Orthorhombic Mo3Co3Pt2 from first principles

The starting structure is that of Mo3Al (Pm-3n), with Al replaced by Pt and half of the Mo replaced by Co in one ordered arrangement.

How was it computed?
We optimised the atoms and lattice with plane-wave PBEsol in our DFT code, keeping the symmetry. For comparison we relaxed it with the hybrid HSE06 (our DFT code).

Computing times, on virtual CPUs of a shared AMD EPYC server
Method | k-points | One run
PBEsol (our DFT code) | 7×7×7 | 2 min on 1 CPU
MN15-L (VASP) | 7×7×7 | not given
r2SCAN (our DFT code) | 7×7×7 | 2.2 min on 1 CPU
HSE06 (our DFT code) | 6×6×6 | 2.2 min on 8 CPUs
PBEsol+DMFT (w2dynamics) | 8×8×8 | not given
One run is the wall time to compute the 8-atom cell from scratch, at fixed geometry with those k-points, plus any analysis of its bands, orbitals and charges, which differs between methods. DMFT's k-points and times are for primitive cells, which can have fewer atoms, and one run covers its bands and all the iterations of its loop.

PBEsol: This metal's shear constants change too much with the k-mesh or smearing to give. HSE06 tends to make a metal's bands too wide and its moments too large, so a GGA is often nearer to measurement. Bulk Mo3Co3Pt2 was computed with parallel spins. At its relaxed geometry under PBEsol, the lower of two antiparallel starts ends about 20 meV per magnetic atom higher, and no other order was tried.

Where are the atoms?
The crystal is orthorhombic (Pmm2). Its primitive cell in JSON:
{"lattice_angstrom": [[4.7365, 0.0, 0.0], [0.0, 4.8311, 0.0], [0.0, 0.0, 4.7744]], "species": ["Co", "Co", "Co", "Mo", "Mo", "Mo", "Pt", "Pt"], "fractional": [[0.0, 0.5, 0.7534], [0.7509, 0.0, 0.5042], [0.2491, 0.0, 0.5042], [0.0, 0.5, 0.258], [0.5, 0.2504, 0.9885], [0.5, 0.7496, 0.9885], [0.0, 0.0, 0.9989], [0.5, 0.5, 0.5043]]}

What does the calculation predict?
Property | PBEsol | HSE06
Formation energy (eV/atom) | 0.030 | n/a
Spin moment per atom (μB) | 0.56 | 0.91
Volume per atom (Å³) | 13.66 | n/a
Bulk modulus (GPa) | 258 | n/a

It has no band gap in PBEsol, and the states at the Fermi level are mainly Co d and Mo d. It has none in HSE06 either. Dynamical mean-field theory (PBEsol+DMFT in w2dynamics; U = 7.3 eV and J = 0.88 eV on Co d; U = 3.2 eV and J = 0.53 eV on Mo d) describes the paramagnet at 600 K. Such results depend on U and J. The paramagnet is a Fermi liquid. It has a mass enhancement of 2.0 and unscreened d moments of up to 0.9 μB.

What is known of its stability?
At 0 K, PBEsol finds no imaginary vibration at the zone centre, though r2SCAN in our DFT code finds it unstable against strain. In PBEsol it is unstable against its elements.